Orthorhombic Rb3KCu4O4 from first principles

This crystal was built from KCuS (Cmcm) by replacing S by O, then replacing 75% of the K by Rb in an ordered pattern.

Method
HSE06: hybrid DFT, gave the structure
r2SCAN: meta-GGA DFT, relaxed for itself
MACE-MPA-0: machine-learned potential, relaxed for itself
r2SCAN+D4: meta-GGA DFT, relaxed for itself

Computing times, on virtual CPUs of a shared AMD EPYC server
Method | k-points | One run
HSE06 | 4×4×4 | 89 s on 4 CPUs
r2SCAN | 6×6×6 | 3 min on 1 CPU
r2SCAN+D4 | 6×6×6 | 98 s on 1 CPU
HSE12s | 3×3×3 | 73 s on 2 CPUs
MACE-MPA-0 | n/a | under 1 s on 1 CPU
One run is the wall time to compute the 12-atom cell from scratch, at fixed geometry with those k-points, plus any analysis of its bands, orbitals and charges, which differs between methods. Semilocal runs correct the energies, forces and stresses of HSE06 and HSE12s for a coarse k-mesh, and a single run's time leaves them out.

Structure
The crystal is orthorhombic, Imm2 (No. 44), with a = 5.411 Å, b = 10.165 Å, c = 10.389 Å. Its sites are O 4d (0, 0.2526, 0.1252), 2a (0, 0, 0.8780), 2b (1/2, 0, 0.3710); Rb 4d (0, 0.2510, 0.6987), 2b (0, 1/2, 0.3013); K 2a (0, 0, 0.3014); Cu 4d (0, 0.1253, 0.0026), 4d (0, 0.3757, 0.9977).

Properties
Band gap (eV): HSE06 gives 2.46, r2SCAN gives 1.27, r2SCAN+D4 gives 1.26
Formation energy (eV/atom): HSE06 gives −0.980, r2SCAN gives −1.057, MACE-MPA-0 gives −1.059, r2SCAN+D4 gives −1.031
Volume per atom (Å³): HSE06 gives 23.81, r2SCAN gives 23.00, MACE-MPA-0 gives 23.84, r2SCAN+D4 gives 22.70
Bulk modulus (GPa): MACE-MPA-0 gives 27
Harmonic-mean electron mass (m_e): r2SCAN gives 1.060, r2SCAN+D4 gives 1.041
Shear modulus (GPa): MACE-MPA-0 gives 9

In HSE06 the gap is nearly direct in this ordered cell.

Stability
At 0 K, HSE06 finds no imaginary vibration at the zone centre, though the hybrid HSE12s in a DFT program finds it unstable against strain. Its HSE06 energy of mixing from KCuO and RbCuO in the Cmcm structure is +4 meV/atom.